Relaxed structures from a DFT study of interstitial B in WSe2 (P63/mmc)

They can include metastable forms and reference structures, such as a clean host or a free molecule. Learned potentials proposed many of the starting structures, and made any amorphous part.

A periodic cell (BSe36W18, charge -1), relaxed in HSE06:
55
Lattice="9.9001 0 0 4.95 8.5737 0 0 0 13.1509" pbc="T T T"
Se 9.901 3.887 1.542
Se 8.315 6.632 1.539
Se 11.492 6.634 1.526
Se 4.959 0.941 1.639
Se 3.296 3.825 1.637
Se 6.612 3.819 1.623
Se 1.672 0.968 1.654
Se 8.252 0.965 1.667
Se 4.959 6.665 1.669
W 3.315 1.914 3.272
W 6.591 1.914 3.272
W 9.906 2.129 3.273
W 4.954 4.748 3.274
W 8.288 4.785 3.272
W 11.502 4.797 3.273
W 6.8 7.513 3.271
W 12.985 7.497 3.272
W 9.905 7.556 3.272
B 14.824 8.554 3.274
Se 4.959 0.94 4.905
Se 1.672 0.967 4.89
Se 8.252 0.965 4.878
Se 3.296 3.824 4.909
Se 6.613 3.818 4.922
Se 4.96 6.665 4.876
Se 9.902 3.887 5.003
Se 8.315 6.632 5.004
Se 11.492 6.634 5.019
Se 3.299 1.905 8.192
Se 6.599 1.904 8.193
Se 9.899 1.904 8.195
Se 4.949 4.763 8.193
Se 8.248 4.761 8.197
Se 11.55 4.762 8.197
Se 6.598 7.621 8.195
Se 9.9 7.622 8.198
Se 13.201 7.622 8.195
W 1.656 0.958 9.846
W 4.954 0.959 9.846
W 8.254 0.958 9.846
W 3.306 3.813 9.846
W 6.603 3.814 9.846
W 9.905 3.814 9.847
W 4.955 6.672 9.846
W 8.254 6.673 9.846
W 11.556 6.674 9.846
Se 3.299 1.904 11.499
Se 6.599 1.904 11.499
Se 9.899 1.903 11.497
Se 4.949 4.762 11.499
Se 8.247 4.762 11.495
Se 11.552 4.762 11.494
Se 6.598 7.621 11.497
Se 9.9 7.622 11.496
Se 13.201 7.621 11.497

A periodic cell (BSe36W18, charge +3), relaxed in HSE06:
55
Lattice="9.9001 0 0 4.95 8.5737 0 0 0 13.1509" pbc="T T T"
B 3.306 1.911 0.723
Se 1.596 0.921 1.444
Se 5.016 0.911 1.432
Se 3.297 3.894 1.428
Se 6.625 3.826 1.522
Se 9.877 3.827 1.519
Se 8.251 6.642 1.517
Se 11.543 6.666 1.538
Se 8.251 0.962 1.559
Se 4.958 6.667 1.555
W 3.299 1.905 3.154
W 6.58 1.937 3.175
W 9.913 1.938 3.177
W 4.969 4.73 3.174
W 11.519 4.734 3.176
W 8.245 4.759 3.194
W 6.636 7.613 3.177
W 9.859 7.606 3.176
W 13.19 7.613 3.192
Se 1.676 0.967 4.814
Se 4.932 0.962 4.811
Se 8.251 0.971 4.826
Se 3.3 3.793 4.811
Se 4.966 6.66 4.827
Se 11.534 6.659 4.835
Se 6.594 3.808 4.857
Se 9.906 3.81 4.86
Se 8.252 6.673 4.862
Se 6.579 1.891 8.318
Se 9.916 1.892 8.32
Se 4.929 4.752 8.317
Se 8.25 4.762 8.306
Se 11.565 4.756 8.317
Se 6.598 7.638 8.32
Se 9.901 7.636 8.318
Se 13.196 7.616 8.301
Se 3.298 1.903 8.399
W 1.635 0.943 10.015
W 4.975 0.938 10.014
W 8.254 0.956 9.956
W 3.301 3.842 10.013
W 6.598 3.811 9.953
W 9.912 3.811 9.957
W 4.954 6.671 9.957
W 8.256 6.679 9.958
W 11.554 6.672 9.957
Se 6.63 1.915 11.614
Se 9.868 1.914 11.615
Se 4.975 4.782 11.615
Se 8.249 4.76 11.591
Se 11.521 4.784 11.622
Se 6.593 7.585 11.618
Se 9.904 7.582 11.623
Se 13.198 7.618 11.602
Se 3.303 1.908 11.689

A periodic cell (BSe36W18, charge +2, net moment 1 μB), relaxed in HSE06:
55
Lattice="9.9001 0 0 4.95 8.5737 0 0 0 13.1509" pbc="T T T"
B 3.308 1.913 1.109
Se 1.593 0.92 1.539
Se 5.019 0.911 1.529
Se 3.298 3.897 1.526
Se 8.251 0.965 1.636
Se 6.62 3.823 1.605
Se 9.883 3.821 1.603
Se 4.961 6.665 1.633
Se 8.25 6.65 1.602
Se 11.539 6.664 1.62
W 3.302 1.908 3.331
W 6.585 1.935 3.272
W 9.908 1.935 3.274
W 4.97 4.734 3.271
W 11.52 4.736 3.273
W 8.248 4.762 3.275
W 6.631 7.61 3.274
W 9.861 7.606 3.274
W 13.191 7.614 3.269
Se 4.958 0.948 4.94
Se 1.648 0.952 4.94
Se 8.25 0.961 4.917
Se 3.3 3.823 4.939
Se 6.601 3.812 4.942
Se 9.901 3.812 4.945
Se 4.958 6.664 4.917
Se 8.252 6.668 4.948
Se 11.538 6.662 4.922
Se 3.299 1.903 8.221
Se 6.599 1.902 8.213
Se 9.899 1.901 8.213
Se 4.949 4.762 8.212
Se 8.249 4.762 8.214
Se 11.549 4.763 8.212
Se 6.597 7.619 8.213
Se 9.9 7.619 8.212
Se 13.198 7.618 8.213
W 4.962 0.949 9.864
W 1.647 0.951 9.865
W 8.254 0.954 9.864
W 3.303 3.824 9.863
W 6.603 3.812 9.862
W 9.907 3.812 9.862
W 4.953 6.671 9.864
W 8.254 6.674 9.863
W 11.553 6.671 9.864
Se 3.3 1.905 11.492
Se 6.604 1.904 11.513
Se 9.893 1.904 11.514
Se 4.953 4.764 11.513
Se 8.249 4.761 11.508
Se 11.544 4.764 11.514
Se 6.597 7.613 11.514
Se 9.899 7.613 11.515
Se 13.198 7.618 11.514

A periodic cell (BSe36W18, charge +1), relaxed in DD-RSH-CAM:
55
Lattice="9.9001 0 0 4.95 8.5737 0 0 0 13.1509" pbc="T T T"
Se 1.637 0.959 1.641
Se 4.938 0.963 1.638
Se 8.239 0.958 1.639
Se 3.29 3.824 1.641
Se 6.593 3.815 1.637
Se 9.889 3.819 1.639
Se 4.945 6.674 1.639
Se 8.244 6.677 1.636
Se 11.541 6.679 1.638
W 3.282 1.909 3.29
W 6.583 1.906 3.291
W 9.882 1.907 3.291
W 4.938 4.764 3.291
W 8.235 4.766 3.291
W 11.532 4.768 3.291
W 6.588 7.621 3.291
W 9.885 7.626 3.29
W 13.187 7.62 3.291
Se 1.638 0.959 4.941
Se 4.937 0.962 4.943
Se 8.239 0.958 4.943
Se 3.29 3.823 4.94
Se 6.593 3.815 4.945
Se 9.89 3.818 4.944
Se 4.946 6.673 4.943
Se 8.244 6.677 4.945
Se 11.541 6.679 4.944
Se 3.119 2.028 8.086
Se 9.874 1.946 8.176
Se 4.96 4.736 8.215
Se 8.247 4.787 8.207
Se 11.524 4.793 8.191
Se 13.34 7.558 8.157
Se 6.646 7.658 8.223
Se 6.562 1.875 8.255
Se 9.927 7.711 8.254
B 6.301 0.21 9.779
W 8.379 0.878 9.86
W 1.616 1.042 9.868
W 4.579 1.201 9.868
W 3.248 3.832 9.868
W 6.617 3.818 9.868
W 9.884 3.837 9.867
W 5.026 6.654 9.866
W 8.283 6.695 9.868
W 11.702 6.658 9.863
Se 6.564 1.864 11.461
Se 4.962 4.738 11.52
Se 8.246 4.786 11.528
Se 11.523 4.796 11.543
Se 6.645 7.656 11.512
Se 9.931 7.707 11.469
Se 9.867 1.942 11.555
Se 13.329 7.566 11.568
Se 3.125 2.026 11.654

A periodic cell (BSe36W18, net moment 1 μB), relaxed in DD-RSH-CAM:
55
Lattice="9.9001 0 0 4.95 8.5737 0 0 0 13.1509" pbc="T T T"
Se 11.444 6.606 1.498
Se 4.985 0.946 1.631
Se 1.736 1.004 1.611
Se 3.312 3.847 1.629
Se 6.61 3.82 1.613
Se 9.894 3.854 1.564
Se 8.287 6.641 1.559
Se 8.283 0.937 1.667
Se 4.95 6.712 1.671
W 3.348 1.933 3.272
W 6.621 1.911 3.272
W 9.969 2.055 3.273
W 4.965 4.777 3.273
W 8.26 4.77 3.273
W 11.503 4.789 3.273
W 12.9 7.45 3.272
W 6.777 7.601 3.272
W 9.898 7.561 3.272
B 14.675 8.452 3.275
Se 4.986 0.945 4.913
Se 8.282 0.936 4.879
Se 1.736 1.004 4.935
Se 3.312 3.846 4.917
Se 6.611 3.818 4.932
Se 4.95 6.712 4.874
Se 9.895 3.854 4.981
Se 8.287 6.641 4.986
Se 11.444 6.606 5.046
Se 3.304 1.908 8.19
Se 6.603 1.906 8.189
Se 9.902 1.905 8.191
Se 4.952 4.766 8.19
Se 8.25 4.764 8.193
Se 11.552 4.762 8.194
Se 6.601 7.624 8.191
Se 9.9 7.624 8.194
Se 13.201 7.622 8.191
W 1.659 0.96 9.846
W 4.958 0.961 9.846
W 8.257 0.959 9.846
W 3.309 3.816 9.846
W 6.606 3.816 9.846
W 9.906 3.815 9.846
W 4.957 6.675 9.846
W 8.255 6.675 9.846
W 11.557 6.675 9.846
Se 3.304 1.907 11.502
Se 6.603 1.906 11.502
Se 9.902 1.905 11.501
Se 4.952 4.766 11.502
Se 8.25 4.763 11.499
Se 11.553 4.762 11.497
Se 6.601 7.623 11.5
Se 9.9 7.623 11.498
Se 13.202 7.622 11.501

A periodic cell (BSe36W18, charge -1), relaxed in DD-RSH-CAM:
55
Lattice="9.9001 0 0 4.95 8.5737 0 0 0 13.1509" pbc="T T T"
Se 9.902 3.888 1.538
Se 8.316 6.632 1.534
Se 11.493 6.634 1.521
Se 4.959 0.941 1.636
Se 3.296 3.825 1.633
Se 6.613 3.82 1.619
Se 1.671 0.968 1.65
Se 8.253 0.965 1.664
Se 4.96 6.666 1.666
W 3.314 1.913 3.272
W 6.591 1.914 3.272
W 9.907 2.131 3.273
W 4.954 4.748 3.274
W 8.287 4.785 3.272
W 11.502 4.797 3.273
W 6.802 7.513 3.271
W 12.984 7.496 3.272
W 9.906 7.555 3.272
B 14.824 8.554 3.274
Se 4.96 0.94 4.908
Se 1.671 0.966 4.893
Se 8.253 0.965 4.881
Se 3.295 3.824 4.913
Se 6.614 3.819 4.926
Se 4.96 6.667 4.878
Se 9.902 3.888 5.007
Se 8.315 6.632 5.009
Se 11.492 6.634 5.024
Se 3.299 1.904 8.188
Se 6.598 1.904 8.189
Se 9.899 1.904 8.191
Se 4.949 4.763 8.189
Se 8.247 4.761 8.194
Se 11.55 4.762 8.193
Se 6.598 7.621 8.191
Se 9.899 7.622 8.194
Se 13.2 7.621 8.191
W 1.656 0.958 9.846
W 4.954 0.959 9.846
W 8.254 0.958 9.846
W 3.306 3.813 9.846
W 6.603 3.814 9.846
W 9.904 3.814 9.847
W 4.955 6.672 9.846
W 8.254 6.673 9.846
W 11.556 6.674 9.846
Se 3.299 1.904 11.503
Se 6.599 1.904 11.503
Se 9.899 1.903 11.501
Se 4.948 4.762 11.503
Se 8.247 4.761 11.499
Se 11.552 4.762 11.498
Se 6.598 7.621 11.501
Se 9.899 7.621 11.5
Se 13.2 7.621 11.501

A periodic cell (BSe36W18, charge +3), relaxed in DD-RSH-CAM:
55
Lattice="9.9001 0 0 4.95 8.5737 0 0 0 13.1509" pbc="T T T"
B 3.307 1.911 0.722
Se 1.595 0.921 1.443
Se 5.017 0.91 1.431
Se 3.297 3.896 1.427
Se 6.625 3.827 1.519
Se 9.877 3.828 1.517
Se 8.252 6.642 1.515
Se 11.543 6.667 1.537
Se 8.251 0.963 1.557
Se 4.959 6.667 1.553
W 3.299 1.905 3.155
W 6.58 1.938 3.177
W 9.914 1.939 3.179
W 4.97 4.729 3.176
W 11.519 4.734 3.178
W 8.245 4.759 3.196
W 6.636 7.613 3.179
W 9.859 7.606 3.179
W 13.19 7.613 3.195
Se 1.676 0.968 4.82
Se 4.932 0.962 4.817
Se 8.251 0.972 4.833
Se 3.3 3.793 4.817
Se 4.967 6.66 4.834
Se 11.534 6.659 4.842
Se 6.595 3.809 4.864
Se 9.906 3.811 4.867
Se 8.252 6.673 4.869
Se 6.579 1.891 8.311
Se 9.916 1.891 8.314
Se 4.929 4.752 8.31
Se 8.249 4.762 8.299
Se 11.565 4.756 8.31
Se 6.598 7.638 8.314
Se 9.901 7.636 8.311
Se 13.195 7.616 8.294
Se 3.298 1.902 8.393
W 1.635 0.943 10.014
W 4.975 0.938 10.012
W 8.254 0.955 9.955
W 3.3 3.842 10.011
W 6.598 3.811 9.951
W 9.913 3.811 9.954
W 4.954 6.672 9.955
W 8.256 6.68 9.956
W 11.555 6.672 9.955
Se 6.63 1.914 11.616
Se 9.867 1.913 11.617
Se 4.974 4.782 11.617
Se 8.248 4.76 11.593
Se 11.52 4.784 11.624
Se 6.592 7.585 11.619
Se 9.904 7.582 11.625
Se 13.198 7.617 11.605
Se 3.303 1.908 11.687

A periodic cell (BSe36W18, charge +2, net moment 1 μB), relaxed in DD-RSH-CAM:
55
Lattice="9.9001 0 0 4.95 8.5737 0 0 0 13.1509" pbc="T T T"
B 3.308 1.913 1.106
Se 1.593 0.92 1.536
Se 5.02 0.911 1.526
Se 3.298 3.898 1.523
Se 8.251 0.966 1.633
Se 6.621 3.823 1.601
Se 9.883 3.821 1.599
Se 4.962 6.665 1.63
Se 8.25 6.65 1.597
Se 11.539 6.664 1.617
W 3.302 1.909 3.332
W 6.585 1.935 3.272
W 9.908 1.935 3.274
W 4.97 4.734 3.271
W 11.519 4.736 3.273
W 8.248 4.762 3.275
W 6.632 7.61 3.275
W 9.861 7.606 3.274
W 13.191 7.614 3.27
Se 4.958 0.948 4.945
Se 1.649 0.952 4.945
Se 8.25 0.961 4.921
Se 3.3 3.824 4.944
Se 6.601 3.812 4.947
Se 4.958 6.664 4.922
Se 11.538 6.662 4.926
Se 9.901 3.813 4.95
Se 8.252 6.668 4.952
Se 3.298 1.903 8.216
Se 6.599 1.902 8.208
Se 9.898 1.901 8.209
Se 4.948 4.762 8.208
Se 8.249 4.761 8.21
Se 11.548 4.763 8.207
Se 6.597 7.619 8.208
Se 9.899 7.619 8.208
Se 13.197 7.617 8.208
W 4.962 0.949 9.864
W 1.646 0.95 9.864
W 8.254 0.954 9.864
W 3.303 3.824 9.862
W 6.603 3.813 9.862
W 9.907 3.812 9.862
W 4.954 6.672 9.864
W 8.254 6.674 9.862
W 11.553 6.671 9.864
Se 3.3 1.905 11.493
Se 6.604 1.904 11.517
Se 9.893 1.904 11.518
Se 4.953 4.764 11.517
Se 8.249 4.761 11.512
Se 11.544 4.764 11.518
Se 6.597 7.613 11.518
Se 9.899 7.612 11.519
Se 13.198 7.618 11.518

A periodic cell (BSe36W18, atomic moments summing to 0.9 μB), relaxed in r2SCAN+rVV10:
55
Lattice="9.9001 0 0 4.95 8.5737 0 0 0 13.1509" pbc="T T T"
Se 1.653 0.95 1.647
Se 8.254 0.95 1.644
Se 4.955 0.952 1.643
Se 3.307 3.813 1.647
Se 6.607 3.808 1.642
Se 9.904 3.81 1.646
Se 4.959 6.667 1.643
Se 8.258 6.668 1.641
Se 11.556 6.67 1.642
W 3.297 1.899 3.305
W 6.597 1.899 3.305
W 9.894 1.899 3.305
W 4.952 4.758 3.305
W 8.247 4.759 3.306
W 11.546 4.76 3.305
W 6.6 7.612 3.306
W 9.898 7.615 3.305
W 13.2 7.613 3.306
Se 1.653 0.949 4.963
Se 8.255 0.949 4.968
Se 4.955 0.953 4.967
Se 3.309 3.813 4.962
Se 6.606 3.807 4.969
Se 9.905 3.81 4.967
Se 4.959 6.666 4.969
Se 8.258 6.668 4.971
Se 11.556 6.669 4.969
Se 3.187 1.971 8.1
Se 9.924 1.925 8.152
Se 4.961 4.726 8.218
Se 11.542 4.721 8.161
Se 8.258 4.755 8.22
Se 6.635 7.628 8.23
Se 13.289 7.56 8.205
Se 6.591 1.863 8.262
Se 9.93 7.644 8.255
B 6.432 0.121 9.876
W 1.649 1.017 9.878
W 8.43 0.97 9.877
W 4.656 1.131 9.879
W 3.263 3.791 9.878
W 6.62 3.797 9.878
W 9.926 3.792 9.877
W 11.623 6.522 9.877
W 5.014 6.636 9.878
W 8.283 6.664 9.878
Se 6.592 1.863 11.494
Se 4.961 4.726 11.538
Se 8.259 4.755 11.535
Se 6.636 7.629 11.526
Se 9.93 7.643 11.501
Se 9.923 1.925 11.603
Se 11.542 4.722 11.594
Se 13.29 7.56 11.55
Se 3.186 1.971 11.658
